Relaxed structures: AgCu7

In AgCu7, one Cu atom in 28 (site 2 of 3) was replaced by Co or Au. All runs used one cell of 32 atoms, in which the atoms and the lattice relaxed.

AgCu7 (Fmmm), relaxed in r2SCAN:
{"group": "Fmmm", "cell": {"a": 5.193, "b": 7.226, "c": 10.41}, "sites": [["Ag", "4b", 0, 0, 0.5], ["Cu", "4a", 0, 0, 0], ["Cu", "8i", 0, 0, 0.2439], ["Cu", "16j", 0.25, 0.25, 0.1304]]}

AgCu7 (Fmmm), relaxed in PBEsol:
{"group": "Fmmm", "cell": {"a": 5.166, "b": 7.198, "c": 10.353}, "sites": [["Ag", "4b", 0, 0, 0.5], ["Cu", "4a", 0, 0, 0], ["Cu", "8i", 0, 0, 0.2444], ["Cu", "16j", 0.25, 0.25, 0.1301]]}

Co substituting for Cu (site 2 of 3) in AgCu7 (Fmmm), 1 in 28, spin-polarized, relaxed in r2SCAN:
{"group": "Imm2", "cell": {"a": 7.223, "b": 10.39, "c": 10.422}, "sites": [["Ag", "2a", 0, 0, 0.9998], ["Ag", "2b", 0, 0.5, 0.0009], ["Ag", "4d", 0, 0.2501, 0.4999], ["Co", "2b", 0, 0.5, 0.7443], ["Cu", "2a", 0, 0, 0.2559], ["Cu", "2a", 0, 0, 0.5001], ["Cu", "2a", 0, 0, 0.7441], ["Cu", "2b", 0, 0.5, 0.2563], ["Cu", "2b", 0, 0.5, 0.5003], ["Cu", "4d", 0, 0.2502, 0.2439], ["Cu", "4d", 0, 0.2502, 0.9997], ["Cu", "4d", 0, 0.2503, 0.7559], ["Cu", "8e", 0.2497, 0.1251, 0.1304], ["Cu", "8e", 0.2497, 0.125, 0.6305], ["Cu", "8e", 0.2499, 0.125, 0.8695], ["Cu", "8e", 0.25, 0.1248, 0.3695]]}

Co substituting for Cu (site 2 of 3) in AgCu7 (Fmmm), 1 in 28, spin-polarized, relaxed in PBEsol:
{"group": "Imm2", "cell": {"a": 7.192, "b": 10.313, "c": 10.348}, "sites": [["Ag", "2a", 0, 0, 0.0004], ["Ag", "2b", 0, 0.5, 0.0006], ["Ag", "4d", 0, 0.2496, 0.499], ["Co", "2b", 0, 0.5, 0.7447], ["Cu", "2a", 0, 0, 0.2556], ["Cu", "2a", 0, 0, 0.4998], ["Cu", "2a", 0, 0, 0.7446], ["Cu", "2b", 0, 0.5, 0.2562], ["Cu", "2b", 0, 0.5, 0.5019], ["Cu", "4d", 0, 0.2494, 0.244], ["Cu", "4d", 0, 0.2498, 0.0002], ["Cu", "4d", 0, 0.2518, 0.7553], ["Cu", "8e", 0.2482, 0.3759, 0.6304], ["Cu", "8e", 0.2484, 0.376, 0.8694], ["Cu", "8e", 0.2497, 0.1252, 0.8699], ["Cu", "8e", 0.2497, 0.1253, 0.6301]]}

Au substituting for Cu (site 2 of 3) in AgCu7 (Fmmm), 1 in 28, relaxed in r2SCAN:
{"group": "Imm2", "cell": {"a": 7.289, "b": 10.43, "c": 10.451}, "sites": [["Ag", "2a", 0, 0, 0.9978], ["Ag", "2b", 0, 0.5, 0.0039], ["Ag", "4d", 0, 0.2512, 0.5022], ["Au", "2b", 0, 0.5, 0.7402], ["Cu", "2a", 0, 0, 0.2562], ["Cu", "2a", 0, 0, 0.5004], ["Cu", "2a", 0, 0, 0.7436], ["Cu", "2b", 0, 0.5, 0.2553], ["Cu", "2b", 0, 0.5, 0.4922], ["Cu", "4d", 0, 0.245, 0.7571], ["Cu", "4d", 0, 0.2508, 0.9997], ["Cu", "4d", 0, 0.2526, 0.2455], ["Cu", "8e", 0.2405, 0.1296, 0.128], ["Cu", "8e", 0.2455, 0.1273, 0.3721], ["Cu", "8e", 0.2493, 0.1242, 0.6307], ["Cu", "8e", 0.2496, 0.3752, 0.3695]]}

Au substituting for Cu (site 2 of 3) in AgCu7 (Fmmm), 1 in 28, relaxed in PBEsol:
{"group": "Imm2", "cell": {"a": 7.25, "b": 10.379, "c": 10.397}, "sites": [["Ag", "2a", 0, 0, 0.9978], ["Ag", "2b", 0, 0.5, 0.0039], ["Ag", "4d", 0, 0.2511, 0.502], ["Au", "2b", 0, 0.5, 0.7411], ["Cu", "2a", 0, 0, 0.2557], ["Cu", "2a", 0, 0, 0.5005], ["Cu", "2a", 0, 0, 0.7441], ["Cu", "2b", 0, 0.5, 0.255], ["Cu", "2b", 0, 0.5, 0.4929], ["Cu", "4d", 0, 0.2453, 0.7565], ["Cu", "4d", 0, 0.2508, 0.9997], ["Cu", "4d", 0, 0.2524, 0.2458], ["Cu", "8e", 0.2411, 0.1293, 0.1277], ["Cu", "8e", 0.2457, 0.1272, 0.3724], ["Cu", "8e", 0.2493, 0.1243, 0.6304], ["Cu", "8e", 0.2496, 0.3752, 0.3698]]}
